Relaxed structures: PtNi7Ge2Si6

Biaxial strain was applied to PtNi7Ge2Si6 in the (010) plane. Positive strain is tensile. Indices refer to the conventional cell of the ordered crystal (Pm). The atoms and the rest of the lattice relaxed, so that the only stress is the imposed one.

PtNi7Ge2Si6 (Pm), -1.2% biaxial strain in the (010) plane, relaxed in PBEsol (VASP):
{"group": "Pm", "cell": {"a": 5.161, "b": 3.441, "c": 11.225, "beta": 90.16}, "sites": [["Ge", "1a", 0.1847, 0, 0.3004], ["Ge", "1b", 0.8149, 0.5, 0.2071], ["Ni", "1a", 0.0091, 0, 0.0932], ["Ni", "1a", 0.011, 0, 0.5928], ["Ni", "1a", 0.5035, 0, 0.1539], ["Ni", "1a", 0.5137, 0, 0.6525], ["Ni", "1b", 0.4942, 0.5, 0.8403], ["Ni", "1b", 0.495, 0.5, 0.3511], ["Ni", "1b", 0.9865, 0.5, 0.4146], ["Pt", "1b", 0.9934, 0.5, 0.9031], ["Si", "1a", 0.1896, 0, 0.7829], ["Si", "1a", 0.6634, 0, 0.9601], ["Si", "1a", 0.6811, 0, 0.4581], ["Si", "1b", 0.3219, 0.5, 0.545], ["Si", "1b", 0.324, 0.5, 0.0489], ["Si", "1b", 0.8142, 0.5, 0.696]]}

PtNi7Ge2Si6 (Pm), +1.2% biaxial strain in the (010) plane, relaxed in PBEsol (VASP):
{"group": "Pm", "cell": {"a": 5.286, "b": 3.335, "c": 11.497, "beta": 90.16}, "sites": [["Ge", "1a", 0.1871, 0, 0.2964], ["Ge", "1b", 0.8131, 0.5, 0.2103], ["Ni", "1a", 0.0074, 0, 0.0933], ["Ni", "1a", 0.009, 0, 0.5938], ["Ni", "1a", 0.501, 0, 0.1529], ["Ni", "1a", 0.5112, 0, 0.6523], ["Ni", "1b", 0.4954, 0.5, 0.8409], ["Ni", "1b", 0.4986, 0.5, 0.3518], ["Ni", "1b", 0.9886, 0.5, 0.4141], ["Pt", "1b", 0.9948, 0.5, 0.9027], ["Si", "1a", 0.1909, 0, 0.7795], ["Si", "1a", 0.666, 0, 0.9634], ["Si", "1a", 0.6835, 0, 0.4622], ["Si", "1b", 0.3199, 0.5, 0.541], ["Si", "1b", 0.3209, 0.5, 0.0447], ["Si", "1b", 0.8125, 0.5, 0.7006]]}

PtNi7Ge2Si6 (Pm), +2.4% biaxial strain in the (010) plane, relaxed in PBEsol (VASP):
{"group": "Pm", "cell": {"a": 5.349, "b": 3.275, "c": 11.634, "beta": 90.16}, "sites": [["Ge", "1a", 0.1884, 0, 0.2947], ["Ge", "1b", 0.8126, 0.5, 0.2121], ["Ni", "1a", 0.0068, 0, 0.0933], ["Ni", "1a", 0.0081, 0, 0.5942], ["Ni", "1a", 0.4998, 0, 0.1526], ["Ni", "1a", 0.5101, 0, 0.6522], ["Ni", "1b", 0.4959, 0.5, 0.8411], ["Ni", "1b", 0.5007, 0.5, 0.352], ["Ni", "1b", 0.989, 0.5, 0.4141], ["Pt", "1b", 0.9954, 0.5, 0.9024], ["Si", "1a", 0.1916, 0, 0.7778], ["Si", "1a", 0.6669, 0, 0.9649], ["Si", "1a", 0.6844, 0, 0.4641], ["Si", "1b", 0.3191, 0.5, 0.5389], ["Si", "1b", 0.3196, 0.5, 0.0427], ["Si", "1b", 0.8118, 0.5, 0.7028]]}

PtNi7Ge2Si6 (Pm), +2.4% biaxial strain in the (010) plane, other dimensions held, relaxed in PBEsol (VASP):
{"group": "Pm", "cell": {"a": 5.349, "b": 3.384, "c": 11.634, "beta": 90.16}, "sites": [["Ge", "1a", 0.1894, 0, 0.2963], ["Ge", "1b", 0.8111, 0.5, 0.2099], ["Ni", "1a", 0.006, 0, 0.0933], ["Ni", "1a", 0.0073, 0, 0.5951], ["Ni", "1a", 0.4994, 0, 0.151], ["Ni", "1a", 0.5091, 0, 0.6518], ["Ni", "1b", 0.4968, 0.5, 0.8416], ["Ni", "1b", 0.5006, 0.5, 0.3532], ["Ni", "1b", 0.9902, 0.5, 0.4137], ["Pt", "1b", 0.9964, 0.5, 0.902], ["Si", "1a", 0.1916, 0, 0.7803], ["Si", "1a", 0.6689, 0, 0.9628], ["Si", "1a", 0.6855, 0, 0.4626], ["Si", "1b", 0.3182, 0.5, 0.5413], ["Si", "1b", 0.3192, 0.5, 0.0441], ["Si", "1b", 0.8104, 0.5, 0.701]]}
